Relaxed structures: ScGaAl2N4

The amount of O in strained ScGaAl2N4 was varied, by putting it in place of one N atom (next to 1 Al, 2 Ga and 1 Sc) in cells of 32, 16 and 8 atoms. In each cell the atoms and the lattice normal to the strained plane relaxed.

ScGaAl2N4 (Pm), under +1.6% of biaxial strain in the (001) plane ({10-10} on the underlying hexagonal axes), relaxed in PBE (VASP):
{"group": "Pm", "cell": {"a": 5.283, "b": 3.296, "c": 5.565, "beta": 90.13}, "sites": [["Al", "1a", 0.9978, 0, 0.9953], ["Al", "1b", 0.9949, 0.5, 0.5029], ["Ga", "1b", 0.4985, 0.5, 0.8343], ["N", "1a", 0.0933, 0, 0.334], ["N", "1a", 0.6343, 0, 0.9841], ["N", "1b", 0.1157, 0.5, 0.8358], ["N", "1b", 0.6358, 0.5, 0.5116], ["Sc", "1a", 0.5025, 0, 0.3355]]}

ScGaAl2N4 (Pm), under +1.6% of biaxial strain in the (001) plane ({10-10} on the underlying hexagonal axes), relaxed in r2SCAN (VASP):
{"group": "Pm", "cell": {"a": 5.283, "b": 3.296, "c": 5.499, "beta": 90.13}, "sites": [["Al", "1a", 0.9973, 0, 0.9952], ["Al", "1b", 0.9942, 0.5, 0.5028], ["Ga", "1b", 0.4982, 0.5, 0.8345], ["N", "1a", 0.092, 0, 0.335], ["N", "1a", 0.635, 0, 0.9817], ["N", "1b", 0.1167, 0.5, 0.8368], ["N", "1b", 0.6373, 0.5, 0.5114], ["Sc", "1a", 0.502, 0, 0.336]]}

O substituting for N (next to 1 Al, 2 Ga and 1 Sc) in ScGaAl2N4 (Pm), under +1.6% of biaxial strain in the (001) plane ({10-10} on the underlying hexagonal axes), 6.25% O, relaxed in PBE (VASP):
32
Lattice="-5.2838 0 -5.5893 5.2831 0 -5.5571 5.2835 -6.591 0.0161" pbc="T T T"
Sc 2.649 -3.273 -9.278
N 0.466 0 -9.279
Al 5.252 -4.931 -8.321
Al -0.032 -1.66 -8.337
N 3.347 -1.605 -8.303
N 3.351 -4.924 -8.245
Ga 7.93 -4.967 -6.481
N 0.58 -4.944 -6.495
Ga 2.591 -4.855 -6.48
N 5.903 -4.94 -6.474
Ga -2.693 -1.736 -6.496
N 0.619 -1.651 -6.491
Ga 2.647 -1.624 -6.497
N -1.926 -3.335 -5.666
O -1.781 0 -5.67
Al -0.016 -3.295 -5.594
N 3.358 -3.256 -5.65
Al 5.268 -3.296 -5.578
Al 0.088 0 -5.601
N 3.333 0 -5.622
Al 5.251 0 -5.577
Sc -2.657 0 -3.792
N 0.482 -3.287 -3.71
Sc 2.649 -3.318 -3.704
N 5.765 -3.304 -3.694
N 0.514 0 -3.719
Sc 2.676 0 -3.647
Al 5.244 -4.954 -2.768
Al -0.039 -1.637 -2.784
N 3.347 -4.986 -2.73
N 3.351 -1.667 -2.671
N 0.58 -1.647 -0.922

O substituting for N (next to 1 Al, 2 Ga and 1 Sc) in ScGaAl2N4 (Pm), under +1.6% of biaxial strain in the (001) plane ({10-10} on the underlying hexagonal axes), 12.5% O, spin-polarized, relaxed in PBE (VASP):
16
Lattice="-5.2835 3.2955 -0.0267 5.2835 3.2955 0.0267 -0.0116 -3.2955 -5.5834" pbc="T T T"
Sc -2.619 0 -3.774
N 0.448 0 -3.724
Sc 2.613 0 -3.692
N 0.49 3.296 -3.716
Al 5.232 1.64 -2.755
Al -0.052 1.655 -2.782
N -1.953 1.639 -2.713
N 3.331 1.657 -2.686
Ga -2.677 1.586 -0.934
N 0.59 1.652 -0.928
Ga 2.607 1.71 -0.908
N 0.59 4.939 -0.928
O -1.797 3.296 -0.099
Al -0.002 0 -0.017
Al 0.054 3.296 -0.026
N 3.363 3.296 -0.044

O substituting for N (next to 1 Al, 2 Ga and 1 Sc) in ScGaAl2N4 (Pm), under +1.6% of biaxial strain in the (001) plane ({10-10} on the underlying hexagonal axes), 25% O, spin-polarized, relaxed in PBE (VASP):
8
Lattice="0 -3.2955 0 -5.2836 0 -0.0794 -0.0669 0 -5.5418" pbc="T T T"
N -4.878 0 -3.771
Sc -2.696 0 -3.77
Al -0.116 -1.648 -2.775
N -2.022 -1.648 -2.679
N -4.746 -1.648 -1.031
Ga -2.714 -1.648 -0.89
Al -5.194 0 -0.108
O -1.733 0 -0.113

O substituting for N (next to 1 Al, 2 Ga and 1 Sc) in ScGaAl2N4 (Pm), under +1.6% of biaxial strain in the (001) plane ({10-10} on the underlying hexagonal axes), 25% O, spin-polarized, relaxed in r2SCAN (VASP):
8
Lattice="0 -3.2955 0 -5.2836 0 -0.0788 -0.0678 0 -5.4455" pbc="T T T"
N -4.896 0 -3.703
Sc -2.702 0 -3.704
Al -0.125 -1.648 -2.73
N -2.015 -1.648 -2.619
N -4.73 -1.648 -1.009
Ga -2.711 -1.648 -0.847
O -1.719 0 -0.151
Al -5.202 0 -0.115
